Relaxed structures from a DFT study of interstitial Ta in Si3N4 (P31c)

They can include metastable forms and reference structures, such as a clean host or a free molecule. Learned potentials proposed many of the starting structures, and made any amorphous part.

A periodic cell (N96Si72Ta, charge +4, atomic moments summing to 0.8 μB), relaxed in r2SCAN:
169
Lattice="0 13.4278 0 11.6288 6.7139 0 -3.8763 6.7139 -11.2395" pbc="T T T"
Si -2.252 10.521 -11.214
Si 6.367 16.85 -11.21
Si 7.524 19.643 -11.221
N -2.68 8.867 -11.016
N 1.258 11.316 -11.021
N -2.46 13.383 -11.015
N 5.3 13.424 -11.035
N 1.206 15.57 -11.03
N -2.624 18.024 -11.033
N 5.136 18.027 -11.016
N 1.417 20.114 -11.032
N 5.079 22.283 -11.023
N 2.712 9.332 -9.713
N -1.737 11.118 -9.694
N 2.852 13.13 -9.714
N -1.163 16.038 -9.72
N 6.62 16.084 -9.702
N 2.195 17.829 -9.718
N -1.034 19.842 -9.719
N 6.743 19.787 -9.701
N 6.067 24.544 -9.717
Si 1.327 12.31 -9.594
Si 6.123 12.847 -9.601
Si -1.624 12.854 -9.578
N 0.002 13.427 -9.6
N 7.753 13.428 -9.606
Si 0.315 15.132 -9.603
Si 8.072 15.121 -9.578
Si -2.557 19.013 -9.605
Si 5.181 19.021 -9.578
Si 2.24 19.563 -9.603
N 3.874 20.142 -9.603
Si 4.181 21.848 -9.595
N 7.747 22.369 -8.752
N -0.008 8.957 -8.746
N 3.884 15.67 -8.747
Si -0.225 7.27 -8.442
Si 1.568 9.61 -8.44
Si -1.356 9.984 -8.413
Si 3.664 13.979 -8.44
Si -2.313 16.31 -8.449
Si 5.447 16.323 -8.415
Si 2.531 16.7 -8.443
Si 7.533 20.688 -8.419
Si 6.395 23.41 -8.443
N -2.632 8.825 -8.204
N 1.199 11.294 -8.217
N -2.454 13.449 -8.207
N 5.307 13.46 -8.223
N 1.243 15.551 -8.212
N -2.661 18 -8.214
N 5.082 18.006 -8.206
N 1.413 20.155 -8.212
N 5.123 22.247 -8.218
N -1.035 7.017 -6.887
N 2.184 9.031 -6.909
N -1.165 10.813 -6.895
N 6.586 10.803 -6.909
N 2.855 13.731 -6.91
N -1.691 15.731 -6.895
N 6.072 15.742 -6.899
N 2.72 17.525 -6.887
N 6.721 20.439 -6.899
Si 2.257 7.308 -6.814
Si 0.313 11.721 -6.791
Si 8.043 11.726 -6.817
N 0.001 13.425 -6.78
N 7.75 13.424 -6.781
Si -1.627 13.993 -6.791
Si 6.12 14.008 -6.793
Si 1.326 14.528 -6.817
Si 9.058 14.549 -6.787
Si 4.195 18.449 -6.788
N 3.875 20.143 -6.781
Si 5.195 21.264 -6.792
N 3.874 11.187 -5.918
N -0.004 17.896 -5.937
N 7.752 17.9 -5.927
Si -0.193 6.162 -5.672
Si -1.374 16.886 -5.683
Si 1.56 17.222 -5.671
Si 2.521 10.152 -5.635
Si 5.446 10.531 -5.635
Si 3.658 12.877 -5.635
Si 6.4 16.867 -5.624
Si 9.323 17.248 -5.623
Si 7.531 19.587 -5.627
N 1.423 6.704 -5.41
N 5.087 8.844 -5.402
N 1.241 11.309 -5.404
N 8.979 11.299 -5.411
N 5.3 13.409 -5.406
N 1.225 15.55 -5.41
N 8.982 15.55 -5.392
N 5.1 18.01 -5.394
N 9.172 20.141 -5.395
N 2.701 9.308 -4.103
N 6.081 11.114 -4.101
N 2.836 13.14 -4.102
N 6.6 16.038 -4.092
N 9.936 17.835 -4.088
N 6.715 19.824 -4.092
N -1.067 2.769 -4.013
N 1.962 4.406 -3.994
N -0.92 6.205 -3.995
Si 2.241 6.183 -4.001
N 3.86 6.7 -3.967
Si 4.183 8.415 -3.992
Si 1.324 12.297 -3.991
Si 9.03 12.276 -4.009
Si 6.12 12.845 -3.993
N 0.001 13.435 -3.966
N 7.771 13.416 -3.966
Si 0.358 15.091 -4.014
Si 8.071 15.134 -3.981
Si 5.193 19.007 -3.984
Si 9.99 19.56 -3.986
N 7.698 8.943 -3.159
N 0.008 8.966 -3.155
N 3.889 15.643 -3.16
Si 7.5 7.242 -2.815
Si -0.254 7.341 -2.781
Si 9.231 9.512 -2.81
Si 1.586 9.628 -2.826
Si 6.343 9.99 -2.823
Si 3.676 13.945 -2.829
Si 5.472 16.305 -2.814
Si 2.631 16.696 -2.78
Si 10.276 16.721 -2.814
Ta -0.045 4.372 -2.732
N 5.091 8.827 -2.593
N 1.215 11.301 -2.597
N 9.149 11.268 -2.553
N 5.311 13.439 -2.599
N 9.031 15.516 -2.607
N 1.154 15.726 -2.552
N 5.041 17.985 -2.61
N 9.181 20.229 -2.617
N 1.318 6.573 -2.549
N 2.739 4.096 -1.262
N 6.712 7.017 -1.285
N 2.161 8.997 -1.301
N 9.994 9.049 -1.311
N 6.623 10.799 -1.302
N 10.587 13.741 -1.268
N 2.842 13.77 -1.304
N 6.071 15.737 -1.284
N 10.471 17.532 -1.287
Si 4.222 5.025 -1.155
N 3.863 6.711 -1.175
Si 10.012 7.269 -1.171
Si 5.183 7.841 -1.166
Si 0.322 11.724 -1.17
N 0.015 13.441 -1.182
N 7.759 13.415 -1.178
Si 6.12 14.002 -1.167
Si 9.043 14.567 -1.158
Si 2.241 7.274 -1.145
Si 8.074 11.729 -1.144
Si 1.315 14.561 -1.14
N 0.004 4.474 -0.54
N 3.875 11.189 -0.345
N 7.757 17.909 -0.329
Si 7.527 6.165 -0.004
Si 2.527 10.143 -0.014
Si 5.451 10.544 -0.009
Si 3.647 12.877 -0.012
Si 6.412 16.867 -0.001
Si 9.325 17.258 -0.003

A periodic cell (N96Si72Ta, charge -5), relaxed in r2SCAN:
169
Lattice="0 13.4278 0 11.6288 6.7139 0 -3.8763 6.7139 -11.2395" pbc="T T T"
Si -1.361 16.898 -11.141
Si 1.54 17.211 -11.14
Si -0.181 19.566 -11.14
N -2.694 8.82 -11.02
N 1.256 11.312 -11.001
N -2.426 13.381 -11.021
N 5.302 13.379 -11.002
N 1.216 15.529 -10.97
N -2.655 18.02 -10.97
N 5.118 18.047 -11.021
N 1.437 20.127 -10.97
N 5.069 22.27 -11.002
N 2.714 9.327 -9.704
N -1.715 11.084 -9.674
N 2.854 13.109 -9.705
N 6.589 16.066 -9.674
N 6.753 19.812 -9.674
N 6.059 24.525 -9.705
Si 1.318 12.297 -9.591
Si -1.638 12.818 -9.577
Si 6.123 12.833 -9.592
N -0.01 13.403 -9.563
N 7.745 13.431 -9.563
Si 0.307 15.101 -9.566
Si 8.052 15.133 -9.577
N -1.157 16.035 -9.635
N 2.186 17.819 -9.634
Si -2.572 19.021 -9.566
Si 5.213 19.011 -9.577
Si 2.263 19.554 -9.566
N -1.031 19.822 -9.635
N 3.891 20.128 -9.563
Si 4.185 21.831 -9.592
N 0.003 8.945 -8.716
N 3.877 15.649 -8.715
N 7.746 22.369 -8.715
Si -0.219 7.256 -8.375
Si 1.578 9.606 -8.424
Si -1.36 9.966 -8.401
Si 3.663 13.954 -8.424
Si -2.309 16.308 -8.375
Si 5.444 16.319 -8.401
Si 2.526 16.686 -8.374
Si 7.543 20.678 -8.401
Si 6.385 23.403 -8.424
N -2.633 8.805 -8.191
N 1.197 11.286 -8.208
N -2.444 13.443 -8.191
N 5.308 13.445 -8.208
N 1.258 15.508 -8.2
N -2.695 17.994 -8.201
N 5.074 18.001 -8.191
N 1.435 20.174 -8.201
N 5.122 22.232 -8.208
N -1.02 7.006 -6.869
N 2.24 9.047 -6.924
N -1.164 10.786 -6.875
N 6.538 10.829 -6.925
N 2.848 13.66 -6.924
N -1.692 15.739 -6.869
N 6.055 15.739 -6.875
N 2.71 17.504 -6.868
N 6.735 20.439 -6.875
Si 2.261 7.322 -6.789
Si 0.314 11.703 -6.762
Si 8.022 11.708 -6.789
N 0.005 13.406 -6.779
N 7.739 13.416 -6.779
Si 6.111 14 -6.762
Si 1.343 14.504 -6.789
N 3.881 20.141 -6.779
Si 5.201 21.259 -6.762
Si -1.617 14.013 -6.748
Si 9.077 14.518 -6.748
Si 4.167 18.432 -6.747
N 3.875 11.178 -5.98
N 7.752 17.892 -5.929
N -0.001 17.892 -5.798
Si 2.554 10.136 -5.601
Si 5.438 10.555 -5.601
Si 3.634 12.844 -5.601
Si 6.4 16.868 -5.588
Si 9.315 17.233 -5.588
Si 7.541 19.575 -5.588
Si -0.211 6.205 -5.487
Si -1.403 16.839 -5.487
Si 1.612 17.204 -5.487
N 1.411 6.839 -5.419
N 5.126 8.867 -5.405
N 8.866 11.212 -5.419
N 1.248 11.251 -5.404
N 5.252 13.417 -5.405
N 1.351 15.482 -5.419
N 8.906 15.561 -5.398
N 5.155 18.058 -5.397
N 9.193 20.058 -5.398
N -1.329 6.57 -4.201
N -1.16 15.689 -4.201
N 2.485 17.99 -4.199
N 2.788 9.364 -4.074
N 5.989 11.144 -4.074
N 2.849 13.026 -4.075
N 6.559 16.053 -4.066
N 9.941 17.778 -4.066
N 6.756 19.845 -4.066
Si 2.207 6.244 -3.972
N 3.934 6.786 -3.983
Si 8.984 12.198 -3.971
N 0.042 13.325 -3.982
N 7.651 13.425 -3.983
Si 0.438 15.093 -3.97
Si 8.025 15.088 -3.959
Si 5.188 19.058 -3.958
Si 10.044 19.531 -3.959
Si 4.277 8.461 -3.931
Si 1.321 12.191 -3.931
Si 6.029 12.884 -3.932
Ta -0.003 4.465 -3.445
N -0.043 8.798 -3.114
N 7.895 8.974 -3.114
N 3.775 15.761 -3.115
Si -0.12 6.932 -2.804
Si 7.602 7.319 -2.818
Si 1.576 9.32 -2.778
Si 9.55 9.84 -2.804
Si 6.636 10.117 -2.778
Si 3.415 14.099 -2.778
Si 5.355 16.335 -2.818
Si 10.299 16.595 -2.818
Si 2.197 16.76 -2.803
N 1.739 7.246 -2.628
N 5.256 8.875 -2.579
N 1.19 11.135 -2.579
N 8.347 11.292 -2.628
N 5.181 13.526 -2.58
N 1.541 14.993 -2.627
N 8.933 15.542 -2.569
N 5.127 18.044 -2.569
N 9.196 20.089 -2.569
N 6.791 7.046 -1.266
N 5.996 15.769 -1.266
N 10.469 17.433 -1.266
N 2.749 4.092 -1.213
Si 4.199 5.012 -1.167
Si 10.003 7.267 -1.167
Si 5.269 7.869 -1.176
N 9.932 8.983 -1.213
Si 0.313 11.626 -1.176
N 10.576 13.745 -1.213
Si 6.045 14.039 -1.176
Si 9.054 14.541 -1.167
N 3.969 6.73 -1.094
Si 2.367 7.374 -1.079
N 2.233 9.086 -1.138
N 6.508 10.802 -1.137
Si 7.924 11.774 -1.079
N -0.023 13.322 -1.094
N 7.682 13.483 -1.094
N 2.886 13.646 -1.137
Si 1.336 14.385 -1.078
N -0.001 4.464 -0.284
N 7.752 17.892 -0.302
N 3.876 11.178 -0.16
Si 1.579 3.8 -0.005
Si 7.544 6.155 -0.003
Si 10.263 10.142 -0.005
Si 11.414 12.878 -0.005
Si 6.392 16.866 -0.003
Si 9.32 17.227 -0.003

A periodic cell (N96Si72Ta, charge -4, atomic moments summing to 0.6 μB), relaxed in r2SCAN:
169
Lattice="0 13.4278 0 11.6288 6.7139 0 -3.8763 6.7139 -11.2395" pbc="T T T"
Si 1.546 17.211 -11.165
Si -1.358 16.89 -11.148
Si -0.189 19.564 -11.149
N -2.699 8.819 -11.031
N 1.258 11.308 -11
N -2.427 13.379 -11.016
N 5.301 13.393 -11.005
N 1.218 15.529 -10.975
N -2.652 18.014 -10.972
N 5.113 18.036 -11.014
N 1.432 20.12 -10.977
N 5.059 22.271 -11
N 2.711 9.323 -9.704
N -1.727 11.079 -9.676
N 2.853 13.108 -9.703
N 6.595 16.063 -9.685
N 2.195 17.815 -9.66
N 6.755 19.802 -9.671
N 6.061 24.524 -9.704
Si 1.319 12.294 -9.59
Si -1.638 12.814 -9.575
Si 6.123 12.832 -9.595
N -0.009 13.401 -9.562
N 7.746 13.424 -9.566
Si 0.308 15.1 -9.568
Si 8.058 15.125 -9.581
N -1.154 16.034 -9.637
Si -2.57 19.014 -9.565
Si 5.212 19.007 -9.577
Si 2.264 19.551 -9.577
N -1.03 19.816 -9.639
N 3.892 20.126 -9.566
Si 4.182 21.831 -9.588
N 0.001 8.937 -8.71
N 3.881 15.643 -8.725
N 7.751 22.366 -8.712
Si -0.22 7.245 -8.373
Si 1.575 9.603 -8.426
Si -1.362 9.961 -8.401
Si 3.664 13.95 -8.422
Si -2.304 16.304 -8.373
Si 5.449 16.31 -8.407
Si 2.531 16.679 -8.405
Si 7.545 20.675 -8.401
Si 6.389 23.4 -8.423
N -2.63 8.794 -8.193
N 1.194 11.283 -8.207
N -2.44 13.443 -8.189
N 5.307 13.436 -8.207
N 1.257 15.513 -8.198
N -2.687 17.99 -8.194
N 5.08 17.993 -8.193
N 1.435 20.161 -8.207
N 5.124 22.231 -8.207
N -1.016 6.99 -6.859
N 2.242 9.039 -6.931
N -1.169 10.785 -6.876
N 6.551 10.813 -6.913
N 2.848 13.673 -6.913
N -1.684 15.739 -6.859
N 6.054 15.727 -6.88
N 2.712 17.507 -6.897
N 6.734 20.434 -6.877
Si 2.265 7.316 -6.804
Si 0.312 11.699 -6.762
Si 8.033 11.697 -6.781
N 0.009 13.408 -6.77
N 7.743 13.403 -6.774
Si 6.114 13.988 -6.764
Si 1.341 14.513 -6.782
Si 4.179 18.433 -6.759
N 3.885 20.136 -6.786
Si 5.203 21.255 -6.766
Si -1.617 14.007 -6.745
Si 9.078 14.507 -6.749
N 3.878 11.168 -5.971
N 7.742 17.884 -5.93
N 0.003 17.886 -5.702
Si 2.553 10.122 -5.607
Si 5.442 10.542 -5.599
Si 3.635 12.835 -5.603
Si 6.394 16.855 -5.593
Si 9.307 17.224 -5.595
Si 7.535 19.567 -5.594
Si -0.207 6.213 -5.459
Si -1.394 16.82 -5.472
Si 1.634 17.212 -5.548
N 1.419 6.827 -5.433
N 5.118 8.853 -5.4
N 1.249 11.236 -5.408
N 8.888 11.214 -5.401
N 5.254 13.403 -5.405
N 1.32 15.504 -5.401
N 8.9 15.552 -5.4
N 5.142 18.041 -5.397
N 9.187 20.049 -5.399
N -1.329 6.585 -4.181
N -1.159 15.654 -4.189
N 2.42 17.944 -4.197
N 2.775 9.346 -4.075
N 6.005 11.128 -4.066
N 2.845 13.019 -4.077
N 6.55 16.044 -4.069
N 9.926 17.764 -4.066
N 6.748 19.84 -4.071
Si 2.19 6.226 -3.984
N 3.916 6.754 -3.987
Si 8.97 12.24 -3.98
N 0.033 13.277 -3.987
N 7.64 13.422 -3.978
Si 0.408 14.995 -3.986
Si 8.019 15.09 -3.959
Si 5.186 19.043 -3.96
Si 10.023 19.507 -3.961
Si 4.251 8.431 -3.943
Si 1.33 12.164 -3.934
Si 6.025 12.871 -3.931
Ta 0.053 4.52 -3.331
N -0.042 8.805 -3.106
N 7.873 8.978 -3.121
N 3.775 15.742 -3.1
Si -0.14 6.966 -2.788
Si 7.591 7.31 -2.821
Si 1.571 9.34 -2.774
Si 9.524 9.799 -2.845
Si 6.561 10.056 -2.783
Si 3.437 14.072 -2.78
Si 5.358 16.325 -2.813
Si 10.289 16.592 -2.813
Si 2.224 16.726 -2.778
N 1.716 7.192 -2.619
N 5.225 8.846 -2.582
N 1.196 11.132 -2.572
N 8.506 11.317 -2.601
N 5.182 13.509 -2.578
N 1.506 15.002 -2.648
N 8.927 15.537 -2.568
N 5.119 18.032 -2.571
N 9.191 20.097 -2.576
N 6.786 7.044 -1.269
N 6.002 15.76 -1.266
N 10.465 17.434 -1.267
N 2.751 4.085 -1.211
Si 4.203 5.004 -1.163
Si 10.001 7.273 -1.174
Si 5.259 7.851 -1.166
N 9.947 9.002 -1.248
N 6.523 10.792 -1.174
Si 0.31 11.624 -1.171
N 2.874 13.646 -1.15
N 10.574 13.766 -1.198
Si 6.047 14.031 -1.174
Si 9.045 14.542 -1.161
N 3.962 6.718 -1.094
Si 2.36 7.36 -1.081
N 2.235 9.073 -1.147
Si 7.944 11.764 -1.091
N -0.029 13.321 -1.103
N 7.681 13.47 -1.101
Si 1.327 14.386 -1.092
N -0.006 4.47 -0.322
N 7.753 17.894 -0.3
N 3.877 11.174 -0.18
Si 1.573 3.799 -0.008
Si 7.544 6.156 -0.002
Si 10.261 10.142 -0.007
Si 11.412 12.886 -0.001
Si 6.396 16.862 -0.002
Si 9.319 17.225 0

A periodic cell (N48Si36Ta, charge -3), relaxed in r2SCAN:
85
Lattice="3.8763 -6.7139 5.6197 -7.7525 0 5.6197 -3.8763 -6.7139 -5.6197" pbc="T T T"
N -3.892 -6.743 -3.986
N -6.387 -6.809 -2.694
N -2.69 -8.885 -2.584
N -2.765 -4.578 -2.558
N -5.734 -4.561 -1.369
N -1.709 -11.13 -1.274
N -5.073 -9.381 -1.295
N -8.793 -6.414 -1.298
N -1.064 -6.439 -1.31
Si -5.507 -6.228 -1.318
N -1.176 -2.655 -1.306
Si -3.6 -8.459 -1.166
N -3.883 -6.768 -1.208
Si -2.585 -5.611 -1.168
Si -8.016 -7.369 -0.054
Si -1.376 -9.999 0.004
Si -6.198 -9.608 0.024
Si -0.249 -7.265 -0.025
N -6.341 -6.907 0.019
Si -2.294 -2.947 -0.013
N -2.665 -8.864 0.218
N -2.648 -4.612 0.213
Si -5.005 -3.157 0.442
Ta -6.597 -4.801 0.809
N -1.21 -10.835 1.515
N -5.641 -8.978 1.547
N -8.784 -7.148 1.503
N -1.046 -7.076 1.528
N -1.58 -2.365 1.469
Si -10.335 -7.883 1.64
Si -3.828 -4.934 1.575
Si -1.635 -0.651 1.588
Si 0.261 -11.746 1.657
Si -2.612 -7.849 1.651
Si -5.609 -7.06 1.698
N -3.895 -6.746 1.658
N -4.219 -3.094 2.062
N -8.002 -4.572 2.342
N -3.945 -11.196 2.419
N -0.019 -4.505 2.5
Si -7.902 -6.224 2.746
Si -4.114 -12.886 2.76
Si -2.363 -10.581 2.812
Si -5.268 -10.128 2.782
Si -0.285 -6.183 2.804
Si 1.537 -3.851 2.82
Si -5.672 -3.654 2.785
Si -9.177 -3.487 2.8
Si -1.43 -3.511 2.783
N -6.542 -11.313 3.044
N -2.692 -8.885 3.031
N -2.601 -4.76 2.986
N 1.38 -6.707 3.054
N -6.541 -2.099 3.068
N -6.409 -6.988 3.283
N -5.015 -9.411 4.38
N -1.042 -6.43 4.355
Si -2.589 -5.627 4.441
N -5.573 -4.436 4.387
Si -7.465 -1.747 4.442
Si -6.462 -12.323 4.452
Si -3.542 -8.455 4.48
N -3.903 -6.758 4.502
Si -5.546 -6.177 4.497
Si 2.227 -6.15 4.45
N 0.052 -8.927 5.213
N -7.774 -8.971 5.305
N -3.922 -2.323 5.277
Si -6.207 -9.623 5.624
Si -0.223 -7.274 5.603
Si -5.267 -3.326 5.646
N -6.584 -11.316 5.845
N 1.416 -6.734 5.828
N -2.687 -4.602 5.846
N -6.547 -2.164 5.84
N -2.622 -8.792 5.888
N -6.378 -6.704 5.914
N -1.077 -6.972 7.109
N -5.622 -9.031 7.161
N -5.053 -4.103 7.187
Si -2.589 -7.815 7.298
Si -5.554 -7.301 7.294
N -3.926 -6.71 7.308
Si -3.581 -5.021 7.269
N -3.899 -6.738 10.091

A periodic cell (N96Si72Ta, charge -3), relaxed in r2SCAN:
169
Lattice="0 13.4278 0 11.6288 6.7139 0 -3.8763 6.7139 -11.2395" pbc="T T T"
Si -2.302 10.531 -11.238
Si 3.654 12.848 -11.235
Si -1.363 16.847 -11.201
N 1.414 20.084 -11.084
N -2.671 8.841 -11.025
N 1.245 11.297 -11.023
N 5.294 13.393 -11.02
N 1.203 15.526 -11.04
N -2.655 17.998 -11.005
N 5.108 18.008 -11.043
N 5.079 22.25 -11.026
N -2.473 13.455 -10.942
N 2.222 17.775 -9.764
N 2.703 9.307 -9.726
N -1.696 11.109 -9.699
N 2.848 13.096 -9.7
N -1.148 16.033 -9.675
N 6.593 16.031 -9.726
Si 2.242 19.506 -9.681
N -1.056 19.836 -9.748
N 6.717 19.821 -9.721
N 6.062 24.522 -9.721
Si 1.311 12.277 -9.592
Si -1.637 12.842 -9.575
Si 6.12 12.828 -9.603
N 0.001 13.409 -9.577
N 7.747 13.416 -9.587
Si 0.322 15.107 -9.606
Si 8.067 15.119 -9.603
Si -2.567 19.005 -9.608
Si 5.19 19.004 -9.619
N 3.863 20.115 -9.63
Si 4.176 21.821 -9.609
N -0.031 8.931 -8.831
N 3.886 15.648 -8.763
N 7.76 22.357 -8.754
Si -0.219 7.244 -8.484
Si 5.453 16.304 -8.45
Si 6.402 23.39 -8.45
Si 1.55 9.558 -8.433
Si -1.342 9.973 -8.437
Si 3.659 13.966 -8.439
Si -2.303 16.298 -8.422
Si 2.534 16.686 -8.448
Si 7.528 20.667 -8.435
N 1.38 20.036 -8.326
N -2.643 8.83 -8.21
N 1.201 11.261 -8.216
N -2.461 13.413 -8.183
N 5.306 13.442 -8.218
N 1.255 15.528 -8.223
N -2.648 17.994 -8.219
N 5.091 17.984 -8.234
N 5.132 22.227 -8.241
Si 2.274 7.199 -6.952
N 2.045 8.863 -6.997
N -1.023 7.013 -6.931
N -1.115 10.767 -6.878
N 6.614 10.801 -6.941
N 2.858 13.763 -6.907
N -1.708 15.707 -6.894
N 6.079 15.739 -6.92
N 2.732 17.499 -6.914
N 6.727 20.432 -6.904
Si 0.375 11.703 -6.756
Si 8.073 11.711 -6.806
N 0.011 13.414 -6.781
N 7.763 13.417 -6.794
Si -1.625 13.977 -6.778
Si 6.137 14.007 -6.798
Si 9.074 14.543 -6.792
Si 1.317 14.556 -6.781
Si 4.205 18.42 -6.796
N 3.911 20.108 -6.846
Si 5.192 21.27 -6.78
N 3.96 11.268 -6.043
N -0.007 17.831 -6.019
N 7.764 17.893 -5.959
Si -0.229 6.071 -5.688
N 1.445 6.533 -5.606
Si 5.486 10.53 -5.642
Si 3.683 12.919 -5.637
Si -1.357 16.839 -5.633
Si 6.409 16.864 -5.633
Si 9.332 17.249 -5.616
Si 1.591 17.282 -5.601
Si 7.529 19.581 -5.622
N 5.13 8.861 -5.424
N 9.002 11.292 -5.429
N 5.324 13.458 -5.399
N 1.213 15.573 -5.399
N 8.96 15.557 -5.404
N 5.134 18.012 -5.413
N 9.174 20.111 -5.395
N 1.29 11.387 -5.35
Si 2.8 10.338 -5.151
Ta 1.214 8.655 -4.825
N 6.195 11.115 -4.153
N -1.163 2.626 -4.09
N -0.986 6.294 -4.129
Si 3.939 8.512 -4.059
N 2.833 13.208 -4.127
N 6.587 16.043 -4.104
N 9.912 17.838 -4.08
N 2.142 17.891 -4.077
N 6.74 19.794 -4.091
N 3.886 6.699 -3.978
Si 9.087 12.28 -3.996
Si 6.15 12.833 -4.002
N 7.78 13.425 -3.985
Si 0.314 15.147 -3.976
Si 8.062 15.129 -3.97
Si 5.17 19.03 -3.982
Si 9.985 19.567 -3.961
Si 2.175 6.381 -3.925
Si 1.315 12.358 -3.932
N -0.024 13.459 -3.948
N 3.571 10.394 -3.538
N -0.21 8.876 -3.286
N 7.752 8.94 -3.128
N 3.865 15.693 -3.136
Si -0.125 7.224 -2.879
Si 6.339 9.936 -2.866
Si 7.491 7.262 -2.808
Si 9.31 9.593 -2.817
Si 2.113 9.809 -2.823
Si 3.658 14.003 -2.842
Si 5.44 16.327 -2.823
Si 10.244 16.676 -2.816
Si 2.504 16.75 -2.833
N 5.179 8.673 -2.66
N 8.964 11.279 -2.602
N 5.302 13.459 -2.637
N 1.24 15.556 -2.589
N 5.098 18.005 -2.588
N 9.155 20.164 -2.582
N 1.215 11.349 -2.549
N 8.893 15.59 -2.55
N 1.361 6.467 -2.341
N 2.733 4.055 -1.256
N 6.729 6.981 -1.258
N 9.939 9.021 -1.283
N 6.566 10.785 -1.325
N 2.856 13.737 -1.301
N 10.589 13.727 -1.311
N 6.044 15.728 -1.291
N 10.458 17.499 -1.278
Si 4.184 5.002 -1.172
Si 9.993 7.285 -1.168
Si 5.185 7.798 -1.209
N 2.215 9.024 -1.225
Si 0.303 11.703 -1.167
Si 8.044 11.701 -1.196
N 7.743 13.407 -1.184
Si 6.12 13.994 -1.208
Si 1.315 14.545 -1.179
Si 9.069 14.533 -1.19
N 3.863 6.689 -1.129
Si 2.225 7.282 -1.126
N -0.007 13.422 -1.142
N 0.004 4.475 -0.3
N 3.863 11.165 -0.281
N 7.748 17.878 -0.306
Si 10.281 10.155 -0.015
Si 5.44 10.491 -0.041
Si 3.642 12.855 -0.032
Si 11.414 12.895 -0.034
Si 6.391 16.846 -0.008
Si 9.317 17.219 -0.011

A periodic cell (N48Si36Ta, charge -3), relaxed in r2SCAN:
85
Lattice="3.8763 -6.7139 5.6197 -7.7525 0 5.6197 -3.8763 -6.7139 -5.6197" pbc="T T T"
N -3.833 -6.774 -3.949
N -2.617 -8.881 -2.587
N -6.274 -6.703 -2.589
N -2.664 -4.633 -2.552
N -1.654 -11.129 -1.277
N -4.994 -9.34 -1.308
N -0.968 -6.374 -1.328
N -8.7 -6.338 -1.265
N -5.536 -4.397 -1.269
N -1.114 -2.631 -1.257
Si -3.527 -8.426 -1.175
Si -5.45 -6.139 -1.167
Si -2.496 -5.592 -1.182
N -3.825 -6.727 -1.147
Si -1.402 -10.003 -0.009
Si -6.138 -9.604 -0.032
Si -7.923 -7.265 -0.013
Si -0.184 -7.204 -0.032
Si -5.096 -3.271 -0.002
Si -2.218 -2.907 0.012
N -2.682 -8.862 0.247
N -6.274 -6.749 0.213
N -2.605 -4.59 0.218
N -1.049 -6.883 1.449
N -1.177 -10.899 1.487
N -5.519 -9.043 1.482
N -8.73 -7.051 1.518
N -4.912 -4.071 1.528
N -1.638 -2.331 1.548
Si -10.257 -7.875 1.64
Si -2.487 -7.82 1.632
N -3.831 -6.724 1.648
Si -3.486 -5.031 1.642
Si -1.583 -0.599 1.636
Si 0.327 -11.78 1.678
Si -5.453 -7.321 1.652
N 0.776 -8.849 2.139
N -7.552 -4.565 2.298
N -3.798 -11.197 2.419
N 0.063 -4.496 2.477
Si -0.078 -6.229 2.749
Si -4.035 -12.859 2.785
Si -2.245 -10.505 2.792
Si -5.155 -10.161 2.774
Si -7.892 -6.138 2.766
Si 1.639 -3.874 2.792
Si -6.118 -3.83 2.783
Si -1.277 -3.47 2.796
N 1.599 -6.606 2.939
N -6.441 -11.311 3.006
N -2.474 -8.809 3.019
N -6.275 -6.77 3.039
N -2.56 -4.607 3.024
N -6.319 -2.122 3.101
N -4.824 -9.356 4.172
N -0.927 -6.416 4.309
N -5.493 -4.426 4.322
Si -3.499 -8.383 4.42
N -3.796 -6.688 4.435
Si 2.328 -6.157 4.399
Si -2.471 -5.603 4.441
Si -7.382 -1.73 4.414
Si -6.391 -12.249 4.463
Si -5.459 -6.172 4.458
N -7.895 -8.906 5.203
N 0.105 -8.951 5.31
N -3.832 -2.235 5.266
Si -0.142 -7.264 5.606
Si -5.18 -3.289 5.587
N -2.474 -8.805 5.821
N -6.309 -6.707 5.827
N 1.505 -6.749 5.817
N -2.592 -4.571 5.814
N -6.471 -2.146 5.835
N -6.546 -11.308 5.894
Si -6.6 -9.446 6.171
Ta -4.404 -9.988 6.259
N -0.943 -7.028 7.145
N -4.953 -4.066 7.135
Si -5.361 -7.63 7.15
N -3.771 -6.693 7.243
Si -3.499 -5.028 7.244
Si -2.515 -7.848 7.292
Si -5.643 -9.796 8.36
N -3.786 -6.723 10.074
